Relaxed structures: GaPbTe

Biaxial strain was applied to GaPbTe in the (0001) plane. Positive strain is tensile. Indices refer to the conventional cell of the ordered crystal (R-3m). The atoms and the rest of the lattice relaxed, so that the only stress is the imposed one.

GaPbTe (R-3m), unstable to distortion according to a learned potential, relaxed in rev-vdW-DF2 (VASP):
{"group": "R-3m", "cell": {"a": 3.962, "c": 42.702}, "sites": [["Ga", "6c", 0, 0, 0.2364], ["Pb", "6c", 0, 0, 0.3037], ["Te", "6c", 0, 0, 0.1292]]}

GaPbTe (R-3m), unstable to distortion according to a learned potential, relaxed in r2SCAN+rVV10 (VASP):
{"group": "R-3m", "cell": {"a": 3.951, "c": 42.529}, "sites": [["Ga", "6c", 0, 0, 0.2377], ["Pb", "6c", 0, 0, 0.3046], ["Te", "6c", 0, 0, 0.127]]}

GaPbTe (R-3m), -0.5% biaxial strain in the (0001) plane, relaxed in rev-vdW-DF2 (VASP):
{"group": "R-3m", "cell": {"a": 3.942, "c": 42.813}, "sites": [["Ga", "6c", 0, 0, 0.2364], ["Pb", "6c", 0, 0, 0.3035], ["Te", "6c", 0, 0, 0.1293]]}

GaPbTe (R-3m), -0.5% biaxial strain in the (0001) plane, relaxed in r2SCAN+rVV10 (VASP):
{"group": "R-3m", "cell": {"a": 3.931, "c": 42.665}, "sites": [["Ga", "6c", 0, 0, 0.2377], ["Pb", "6c", 0, 0, 0.3043], ["Te", "6c", 0, 0, 0.1272]]}

GaPbTe (R-3m), -1% biaxial strain in the (0001) plane, relaxed in rev-vdW-DF2 (VASP):
{"group": "R-3m", "cell": {"a": 3.922, "c": 42.948}, "sites": [["Ga", "6c", 0, 0, 0.2365], ["Pb", "6c", 0, 0, 0.3033], ["Te", "6c", 0, 0, 0.1294]]}

GaPbTe (R-3m), -1% biaxial strain in the (0001) plane, relaxed in r2SCAN+rVV10 (VASP):
{"group": "R-3m", "cell": {"a": 3.911, "c": 42.767}, "sites": [["Ga", "6c", 0, 0, 0.2375], ["Pb", "6c", 0, 0, 0.3039], ["Te", "6c", 0, 0, 0.1275]]}

GaPbTe (R-3m), -1.5% biaxial strain in the (0001) plane, relaxed in rev-vdW-DF2 (VASP):
{"group": "R-3m", "cell": {"a": 3.902, "c": 43.123}, "sites": [["Ga", "6c", 0, 0, 0.2364], ["Pb", "6c", 0, 0, 0.3029], ["Te", "6c", 0, 0, 0.1297]]}

GaPbTe (R-3m), -1.5% biaxial strain in the (0001) plane, relaxed in r2SCAN+rVV10 (VASP):
{"group": "R-3m", "cell": {"a": 3.892, "c": 42.884}, "sites": [["Ga", "6c", 0, 0, 0.2375], ["Pb", "6c", 0, 0, 0.3037], ["Te", "6c", 0, 0, 0.1276]]}

GaPbTe (R-3m), -1.5% biaxial strain in the (0001) plane, other dimensions held, relaxed in rev-vdW-DF2 (VASP):
{"group": "R-3m", "cell": {"a": 3.902, "c": 42.7}, "sites": [["Ga", "6c", 0, 0, 0.2363], ["Pb", "6c", 0, 0, 0.3032], ["Te", "6c", 0, 0, 0.13]]}

GaPbTe (R-3m), -1.5% biaxial strain in the (0001) plane, other dimensions held, relaxed in r2SCAN+rVV10 (VASP):
{"group": "R-3m", "cell": {"a": 3.892, "c": 42.516}, "sites": [["Ga", "6c", 0, 0, 0.2375], ["Pb", "6c", 0, 0, 0.304], ["Te", "6c", 0, 0, 0.1278]]}
